Relaxed structures: BaFe2Al9

The amount of Au in BaFe2Al9 was varied, by putting it in place of one Fe atom in cells of 36 and 24 atoms. In each cell the atoms and the lattice relaxed.

Au substituting for Fe in BaFe2Al9 (P6/mmm), 16.7% Au, relaxed in r2SCAN (VASP):
{"group": "R32", "cell": {"a": 13.817, "c": 11.948}, "sites": [["Al", "9d", 0, 0.1153, 0], ["Al", "9d", 0, 0.552, 0], ["Al", "9e", 0, 0.8248, 0.5], ["Al", "18f", 0.0001, 0.1203, 0.6783], ["Al", "18f", 0.0002, 0.8335, 0.836], ["Al", "18f", 0.0006, 0.5518, 0.334], ["Au", "3b", 0, 0, 0.5], ["Ba", "9e", 0, 0.332, 0.5], ["Fe", "6c", 0, 0, 0.1659], ["Fe", "9e", 0, 0.6634, 0.5]]}

Au substituting for Fe in BaFe2Al9 (P6/mmm), 16.7% Au, relaxed in PBEsol (Quantum ESPRESSO):
{"group": "R32", "cell": {"a": 13.802, "c": 11.854}, "sites": [["Al", "9d", 0, 0.8252, 0], ["Al", "9e", 0, 0.1168, 0.5], ["Al", "9e", 0, 0.5509, 0.5], ["Al", "18f", 0, 0.8334, 0.6638], ["Al", "18f", 0.0001, 0.1219, 0.1785], ["Al", "18f", 0.0005, 0.5503, 0.8341], ["Au", "3a", 0, 0, 0], ["Ba", "9d", 0, 0.3315, 0], ["Fe", "6c", 0, 0, 0.334], ["Fe", "9d", 0, 0.6635, 0]]}

Au substituting for Fe in BaFe2Al9 (P6/mmm), 25% Au, relaxed in r2SCAN (VASP):
{"group": "P-6m2", "cell": {"a": 7.999, "c": 8.005}, "sites": [["Al", "3j", 0.1738, 0.3475, 0], ["Al", "3k", 0.1679, 0.3359, 0.5], ["Al", "6n", 0.1044, 0.5522, 0.251], ["Al", "6n", 0.2403, 0.1202, 0.2662], ["Au", "1a", 0, 0, 0], ["Ba", "1e", "2/3", "1/3", 0], ["Ba", "1f", "2/3", "1/3", 0.5], ["Fe", "1b", 0, 0, 0.5], ["Fe", "1c", "1/3", "2/3", 0], ["Fe", "1d", "1/3", "2/3", 0.5]]}

Au substituting for Fe in BaFe2Al9 (P6/mmm), 25% Au, relaxed in PBEsol (Quantum ESPRESSO):
{"group": "P-6m2", "cell": {"a": 7.996, "c": 7.929}, "sites": [["Al", "3j", 0.5069, 0.0138, 0], ["Al", "3k", 0.5012, 0.0024, 0.5], ["Al", "6n", 0.2113, 0.4226, 0.2663], ["Al", "6n", 0.4349, 0.2174, 0.2513], ["Au", "1c", "1/3", "2/3", 0], ["Ba", "1a", 0, 0, 0], ["Ba", "1b", 0, 0, 0.5], ["Fe", "1d", "1/3", "2/3", 0.5], ["Fe", "1e", "2/3", "1/3", 0], ["Fe", "1f", "2/3", "1/3", 0.5]]}
